Zn2HfSiO6 (P21/c)

This crystal was derived from Zn2SnSiO6 (P21/c; itself made from MgSiO3 by substitution) by replacing Sn by Hf.

The geometry is from r2SCAN (VASP, 520 eV cutoff) under symmetry constraints. Single-point runs followed with the hybrid HSE06@PBE (GPAW). Values from PBEsol (VASP) and the machine-learned potential SevenNet-0 follow a separate relaxation.

Computing times, on virtual CPUs of a shared Intel Xeon server
Method | k-points | One run
r2SCAN (VASP) | 5×4×3 | not given
r2SCAN (GPAW) | 5×4×3 | 21 min on 8 CPUs
PBEsol (VASP) | 5×4×3 | not given
LAK (VASP) | 5×4×3 | not given
HSE06@PBE (GPAW) | 3×2×2 | 5.4 min on 4 CPUs
SevenNet-0 | n/a | under 1 s on 1 CPU
One run is the wall time to compute the 20-atom cell from scratch, at fixed geometry with those k-points, plus any analysis of its bands, orbitals and charges, which differs between methods.

Band gap (eV): r2SCAN gives 4.04, HSE06@PBE gives 5.15, PBEsol gives 3.30
Formation energy (eV/atom): r2SCAN gives −2.607, PBEsol gives −2.441, SevenNet-0 gives −2.328
Volume per atom (Å³): r2SCAN gives 9.69, PBEsol gives 9.68, SevenNet-0 gives 10.00
Bulk modulus (GPa): SevenNet-0 gives 220
Harmonic-mean electron mass (m_e): r2SCAN gives 0.361, PBEsol gives 0.339

In r2SCAN the valence edge is mainly O p; the conduction edge is mainly Zn s and O s.

At 0 K, SevenNet-0 finds no imaginary vibration in a supercell of 80 atoms.

data_Zn2HfSiO6
_symmetry_space_group_name_H-M 'P21/c'
_symmetry_Int_Tables_number 14
_cell_length_a 5.053
_cell_length_b 5.176
_cell_length_c 8.939
_cell_angle_alpha 90
_cell_angle_beta 124
_cell_angle_gamma 90
loop_
_atom_site_label
_atom_site_fract_x
_atom_site_fract_y
_atom_site_fract_z
O1 0.9016 0.206 0.0638
O2 0.2373 0.1707 0.4432
O3 0.6554 0.0578 0.269
Si1 0 0 0.5
Zn1 0.7511 0.4673 0.2487
Hf1 0.5 0 0

Hf has 6 O at 2.04 to 2.09 Å; Zn has 4 O at 2.02 to 2.20 Å; Si has 6 O at 1.78 to 1.83 Å.